Relaxed structures: ReO3

One point defect at a time was put into ReO3: O vacancy; Re vacancy; C interstitial. The perfect cell has 32 atoms. Its lattice was held, and the atoms relaxed.

A neutral O vacancy in ReO3 (Pm-3m), 32-atom cell, relaxed in PBEsol (VASP):
{"group": "P4/mmm", "cell": {"a": 7.535, "c": 7.535}, "sites": [["O", "1b", 0, 0, 0.5], ["O", "1c", 0.5, 0.5, 0], ["O", "1d", 0.5, 0.5, 0.5], ["O", "2e", 0, 0.5, 0.5], ["O", "2f", 0, 0.5, 0], ["O", "8s", 0, 0.2463, 0.2409], ["O", "8t", 0.2487, 0.5, 0.2503], ["Re", "2g", 0, 0, 0.2525], ["Re", "2h", 0.5, 0.5, 0.25], ["Re", "4i", 0, 0.5, 0.2489]]}

A neutral Re vacancy in ReO3 (Pm-3m), 32-atom cell, relaxed in PBEsol (VASP):
{"group": "Pm-3m", "cell": {"a": 7.535}, "sites": [["O", "6e", 0, 0, 0.2633], ["O", "6f", 0.2516, 0.5, 0.5], ["O", "12h", 0, 0.2544, 0.5], ["Re", "1b", 0.5, 0.5, 0.5], ["Re", "3c", 0, 0.5, 0.5], ["Re", "3d", 0, 0, 0.5]]}

A neutral C interstitial in ReO3 (Pm-3m), 32-atom cell, relaxed in PBEsol (VASP):
{"group": "Amm2", "cell": {"a": 7.535, "b": 10.656, "c": 10.656}, "sites": [["C", "2b", 0.5, 0, 0.9099], ["O", "2a", 0, 0, 0.039], ["O", "2a", 0, 0, 0.5082], ["O", "2b", 0.5, 0, 0.5099], ["O", "2b", 0.5, 0, 0.7992], ["O", "4d", 0, 0.2346, 0.2446], ["O", "4e", 0.5, 0.2405, 0.771], ["O", "8f", 0.2196, 0.1281, 0.8854], ["O", "8f", 0.2484, 0.126, 0.6343], ["O", "8f", 0.2504, 0.1243, 0.3825], ["O", "8f", 0.2841, 0.1241, 0.1302], ["Re", "4c", 0.2419, 0, 0.0102], ["Re", "4c", 0.25, 0, 0.5089], ["Re", "8f", 0.2497, 0.2496, 0.2588]]}
